Relaxed structures: ScAuGe

One point defect at a time was put into ScAuGe: Ge vacancy; Au vacancy; Ge-on-Au antisite. The perfect cell has 36 atoms. Its lattice was held, and the atoms relaxed.

ScAuGe (P63mc), relaxed in PBE (Quantum ESPRESSO):
{"group": "P6_3mc", "cell": {"a": 4.365, "c": 6.905}, "sites": [["Au", "2b", "1/3", "2/3", 0.6986], ["Ge", "2b", "1/3", "2/3", 0.2985], ["Sc", "2a", 0, 0, 0.0021]]}

A neutral Ge vacancy in ScAuGe (P63mc), 36-atom cell, relaxed in PBE (Quantum ESPRESSO):
{"group": "P31m", "cell": {"a": 7.56, "c": 13.81}, "sites": [["Au", "1a", 0, 0, 0.1511], ["Au", "1a", 0, 0, 0.6344], ["Au", "2b", "1/3", "2/3", 0.1484], ["Au", "2b", "1/3", "2/3", 0.6582], ["Au", "3c", 0, 0.6667, 0.4018], ["Au", "3c", 0, 0.6959, 0.8912], ["Ge", "1a", 0, 0, 0.3513], ["Ge", "2b", "1/3", "2/3", 0.3502], ["Ge", "2b", "1/3", "2/3", 0.855], ["Ge", "3c", 0, 0.6622, 0.6039], ["Ge", "3c", 0, 0.6708, 0.0975], ["Sc", "3c", 0, 0.3078, 0.7562], ["Sc", "3c", 0, 0.3333, 0.249], ["Sc", "3c", 0, 0.3356, 0.5009], ["Sc", "3c", 0, 0.3436, 0.9974]]}

A neutral Au vacancy in ScAuGe (P63mc), 36-atom cell, relaxed in PBE (Quantum ESPRESSO):
{"group": "P31m", "cell": {"a": 7.56, "c": 13.81}, "sites": [["Au", "1a", 0, 0, 0.1497], ["Au", "2b", "1/3", "2/3", 0.1522], ["Au", "2b", "1/3", "2/3", 0.6484], ["Au", "3c", 0, 0.6651, 0.8983], ["Au", "3c", 0, 0.6714, 0.4055], ["Ge", "1a", 0, 0, 0.3496], ["Ge", "1a", 0, 0, 0.85], ["Ge", "2b", "1/3", "2/3", 0.3531], ["Ge", "2b", "1/3", "2/3", 0.8459], ["Ge", "3c", 0, 0.666, 0.0995], ["Ge", "3c", 0, 0.6905, 0.6071], ["Sc", "3c", 0, 0.312, 0.7432], ["Sc", "3c", 0, 0.3329, 0.9968], ["Sc", "3c", 0, 0.3331, 0.2497], ["Sc", "3c", 0, 0.3424, 0.5018]]}

A neutral Ge-on-Au antisite in ScAuGe (P63mc), 36-atom cell, relaxed in PBE (Quantum ESPRESSO):
{"group": "P31m", "cell": {"a": 7.56, "c": 13.81}, "sites": [["Au", "1a", 0, 0, 0.1545], ["Au", "2b", "1/3", "2/3", 0.1515], ["Au", "2b", "1/3", "2/3", 0.6561], ["Au", "3c", 0, 0.6602, 0.3996], ["Au", "3c", 0, 0.6661, 0.8999], ["Ge", "1a", 0, 0, 0.3555], ["Ge", "1a", 0, 0, 0.6109], ["Ge", "1a", 0, 0, 0.86], ["Ge", "2b", "1/3", "2/3", 0.3517], ["Ge", "2b", "1/3", "2/3", 0.8509], ["Ge", "3c", 0, 0.6571, 0.6055], ["Ge", "3c", 0, 0.6677, 0.1014], ["Sc", "3c", 0, 0.3074, 0.747], ["Sc", "3c", 0, 0.3239, 0.4978], ["Sc", "3c", 0, 0.3323, 0.2503], ["Sc", "3c", 0, 0.3353, 0.9996]]}
